Computed properties of SnPb2GeSe2S2 (Pm)

SnPb2GeSe2S2 was modelled from SnGe3Te4 (Pm; itself made from GeTe by substitution) by replacing Te by S, then making a 1 + 1 superlattice of S and Se (001) planes (on the ordered crystal's own axes), then replacing 66.7% of the Ge by Pb in an ordered pattern.

We optimised the atoms and lattice with plane-wave PBEsol in VASP, keeping the symmetry. For comparison we relaxed it with the machine-learned potential SevenNet-0.

Computing times, on virtual CPUs of a shared Intel Xeon server
Method | k-points | One run
PBEsol (VASP) | 6×5×3 | 2.5 min on 1 CPU
HSEsol (VASP) | 4×3×2 | 3.8 min on 16 CPUs
SevenNet-0 | n/a | under 1 s on 1 CPU
One run is the wall time to compute the 8-atom cell from scratch, at fixed geometry with those k-points, plus any analysis of its bands, orbitals and charges, which differs between methods.

The formation energy's elemental references include the S8 molecule.

The crystal is monoclinic (Pm). Its primitive cell in POSCAR format:
SnPb2GeSe2S2
1.0
-4.1324 0 -0.0607
0.0798 0 -6.0014
0 -8.2438 0
Pb Ge Sn Se S
2 1 1 2 2
Direct
0.9878 0.0057 0.249
0.9878 0.0057 0.751
0.4976 0.465 0
0.4859 0.4878 0.5
0.9563 0.5053 0.2377
0.9563 0.5053 0.7623
0.4793 0.046 0.5
0.4811 0.0633 0

Sn has 2 S at 2.65 to 3.35 and 4 Se at 2.91 to 3.08 Å; Ge has 1 S at 2.41 and 4 Se at 2.74 to 2.98 Å; Pb has 4 S at 2.91 to 2.96 and 2 Se at 3.00 to 3.01 Å.

Method | Formation energy (eV/atom) | Volume per atom (Å³) | Bulk modulus (GPa)
PBEsol | −0.440 | 25.56 | n/a
SevenNet-0 | −0.448 | 27.56 | 31

It has no band gap in PBEsol.

At 0 K, SevenNet-0 finds no imaginary vibration in a supercell of 32 atoms. Its PBEsol energy of mixing from SnGe3Se2S2 and SnPb3Se2S2 in the Pm structure is −3 meV/atom.